Relaxed structures: BiScO3

A uniaxial stress strained BiScO3 along [100]. Positive strain is tensile. Indices refer to the conventional cell of the ordered crystal (Pnma). The atoms and the rest of the lattice relaxed, so that the only stress is the imposed one.

BiScO3 (Pnma), -3% uniaxial strain along [100], relaxed in PBEsol (VASP):
{"group": "Pnma", "cell": {"a": 5.667, "b": 8.072, "c": 5.6}, "sites": [["Bi", "4c", 0.0423, 0.75, 0.9901], ["O", "4c", 0.0325, 0.25, 0.6124], ["O", "8d", 0.1923, 0.0555, 0.1886], ["Sc", "4b", 0, 0, 0.5]]}

BiScO3 (Pnma), -1.5% uniaxial strain along [100], relaxed in PBEsol (VASP):
{"group": "Pnma", "cell": {"a": 5.754, "b": 8.036, "c": 5.567}, "sites": [["Bi", "4c", 0.0443, 0.75, 0.9896], ["O", "4c", 0.035, 0.25, 0.6137], ["O", "8d", 0.192, 0.0552, 0.1864], ["Sc", "4b", 0, 0, 0.5]]}

BiScO3 (Pnma), +1.5% uniaxial strain along [100], relaxed in PBEsol (VASP):
{"group": "Pnma", "cell": {"a": 5.93, "b": 7.965, "c": 5.509}, "sites": [["Bi", "4c", 0.0474, 0.75, 0.989], ["O", "4c", 0.0386, 0.25, 0.6156], ["O", "8d", 0.1908, 0.0543, 0.1821], ["Sc", "4b", 0, 0, 0.5]]}

BiScO3 (Pnma), +3% uniaxial strain along [100], relaxed in PBEsol (VASP):
{"group": "Pnma", "cell": {"a": 6.017, "b": 7.93, "c": 5.484}, "sites": [["Bi", "4c", 0.0484, 0.75, 0.9887], ["O", "4c", 0.0398, 0.25, 0.6164], ["O", "8d", 0.19, 0.0539, 0.18], ["Sc", "4b", 0, 0, 0.5]]}

BiScO3 (Pnma), +3% uniaxial strain along [100], other dimensions held, relaxed in PBEsol (VASP):
{"group": "Pnma", "cell": {"a": 6.017, "b": 8.0, "c": 5.537}, "sites": [["Bi", "4c", 0.0454, 0.75, 0.9893], ["O", "4c", 0.0396, 0.25, 0.6167], ["O", "8d", 0.1903, 0.0546, 0.1812], ["Sc", "4b", 0, 0, 0.5]]}
